Tetragonal BaCuTe2 from first principles

The starting structure is a calculated one, made by putting other elements into a structure from the Materials Project or the Crystallography Open Database and relaxing it with the learned potential PET-OMat.

Method
The geometry is from r2SCAN (our DFT code, 500 eV cutoff) under symmetry constraints. Values from PBEsol (our DFT code) and the machine-learned potential PET-MAD-S 1.6 follow a separate relaxation.

Computing times, on virtual CPUs of a shared AMD EPYC server
Method | k-points | One run
r2SCAN (our DFT code) | 8×8×4 | 84 s on 1 CPU
r2SCAN (VASP) | 8×8×4 | not given
PBEsol (our DFT code) | 8×8×4 | 59 s on 1 CPU
v2-sregTM (VASP) | 8×8×4 | not given
MS2 (GPAW) | 8×8×4 | not given
HSE06 (our DFT code) | 7×7×3 | 59 s on 6 CPUs
PET-MAD-S 1.6 | n/a | under 1 s on 1 CPU
One run is the wall time to compute the 8-atom cell from scratch, at fixed geometry with those k-points, plus any analysis of its bands, orbitals and charges, which differs between methods.

The density of states is a broadened average over interpolated bands, and can be 20% or more from the value at the Fermi level itself.

Structure
The crystal is tetragonal (P4/nmm). Its primitive cell in JSON:
{"lattice_angstrom": [[-4.9095, 0.0, 0.0], [0.0, -4.9095, 0.0], [0.0, 0.0, 10.3154]], "species": ["Cu", "Cu", "Te", "Te", "Te", "Te", "Ba", "Ba"], "fractional": [[0.5, 0.0, 0.8871], [0.0, 0.5, 0.1129], [0.0, 0.0, 0.0], [0.5, 0.5, 0.0], [0.5, 0.0, 0.6398], [0.0, 0.5, 0.3602], [0.5, 0.0, 0.2977], [0.0, 0.5, 0.7023]]}

Properties
Property | r2SCAN | PBEsol | PET-MAD-S 1.6
Formation energy (eV/atom) | −1.080 | −0.924 | −1.103
Volume per atom (Å³) | 31.08 | 29.39 | 30.81
Bulk modulus (GPa) | n/a | 41 | 39
Density of states at E_F (states/eV per atom) | 0.21 | 0.21 | n/a
Shear modulus (GPa) | n/a | 16 | 12

It has no band gap in r2SCAN, and the states at the Fermi level are mainly Te p and Cu d. It has none in HSE06 either.

Stability
At 0 K, PBEsol finds no imaginary vibration at the zone centre.